Trigonal CdCuSn2O6 from first principles

CdCuSn2O6 was derived from CdZnSn2O6 (R3; itself made from CdSnO3 by substitution) by replacing Zn by Cu.

Structure relaxed by PBE in our DFT code. Relaxed separately: the machine-learned potential MACE-MPA-0.

Computing times, on virtual CPUs of a shared Intel Xeon (Granite Rapids) server
Method | k-points | One run
PBE (our DFT code) | 7×7×7 | 3.9 min on 2 CPUs
r2SCAN+rVV10 (VASP) | 7×7×7 | not given
HSE06 (our DFT code) | 4×4×4 | 2.5 min on 4 CPUs
MACE-MPA-0 | n/a | under 1 s on 1 CPU
One run is the wall time to compute the 10-atom cell from scratch, at fixed geometry with those k-points, plus any analysis of its bands, orbitals and charges, which differs between methods.

A machine-learned potential finds that this structure, once disturbed, distorts and gains at least 19 meV per atom. The density of states is a broadened average over interpolated bands, and can be 20% or more from the value at the Fermi level itself. Bulk CdCuSn2O6 was computed with parallel spins. At its relaxed geometry under PBE, the lower of two antiparallel starts ends about 40 meV per magnetic atom higher, and no other order was tried.

The crystal is trigonal (R3). Its primitive cell in POSCAR format:
CdCuSn2O6
1.0
2.7324 1.5776 4.8652
-2.7324 1.5776 4.8652
0 -3.1551 4.8652
O Cu Cd Sn
6 1 1 2
Direct
0.4464 0.0676 0.7549
0.2098 0.5554 0.9799
0.9799 0.2098 0.5554
0.0676 0.7549 0.4464
0.7549 0.4464 0.0676
0.5554 0.9799 0.2098
0.3586 0.3586 0.3586
0.6307 0.6307 0.6307
0.1497 0.1497 0.1497
0.8471 0.8471 0.8471

Property | Method and value
Formation energy (eV/atom) | PBE gives −1.201, MACE-MPA-0 gives −1.388
Spin moment per atom (μB) | PBE gives 0.10
Volume per atom (Å³) | PBE gives 12.58, MACE-MPA-0 gives 12.62
Density of states at E_F (states/eV per atom) | PBE gives 0.36
Highest phonon at Γ (cm⁻¹) | PBE gives 557, MACE-MPA-0 gives 552

It has no band gap in PBE, and the states at the Fermi level are mainly Cu d and O p.

At 0 K, PBE finds it unstable against strain.